MnCoPtNi (P4mm)

MnCoPtNi was built from MnFePdNi (P4mm; itself made from NiFe by substitution) by replacing Pd by Pt, then replacing Fe by Co.

Method
VASP relaxed the cell in PBEsol, with PBE PAW potentials (Mn_pv, Co, Ni, Pt), a 500 eV cutoff, Gaussian smearing of 0.1 eV. That geometry also served for r2SCAN+rVV10 (VASP).

Computing times, on virtual CPUs of a shared server
Method | k-points | One run
PBEsol (VASP) | 14×14×5 | 1.8 min on 2 CPUs
r2SCAN+rVV10 (VASP) | 14×14×5 | 11 min on 2 CPUs
One run is the wall time to compute the 4-atom cell from scratch, at fixed geometry with those k-points, plus any analysis of its bands, orbitals and charges, which differs between methods.

The density of states is a broadened average over interpolated bands, and can be 20% or more from the value at the Fermi level itself. The formation energy's elemental references include antiferromagnetic fcc Mn. Bulk MnCoPtNi (MnCoPtNi) was computed with parallel spins. At its relaxed geometry under PBEsol, the lower of two antiparallel starts ends within 15 meV per magnetic atom, so the true order is left open.

Properties
Formation energy (eV/atom): PBEsol gives −0.016
Spin moment per atom (μB): PBEsol gives 1.56, r2SCAN+rVV10 gives 1.72
Volume per atom (Å³): PBEsol gives 12.33
Density of states within 0.4 eV of E_F (states/eV per atom): PBEsol gives 1.19, r2SCAN+rVV10 gives 0.71

It has no band gap in PBEsol, and the states at the Fermi level are mainly Co d, Mn d and Ni d. The machine-learned potential SevenNet-l3i5 has no result, as it relaxes the crystal to another structure.

Structure
The crystal is tetragonal (P4mm). Its primitive cell in extended XYZ format, in Å:
4
Lattice="2.649 0 0 0 0 -2.649 0 7.0306 0" pbc="T T T"
Mn 0 6.904 0
Co 0 3.647 0
Ni 1.325 5.214 -1.325
Pt 1.325 1.812 -1.325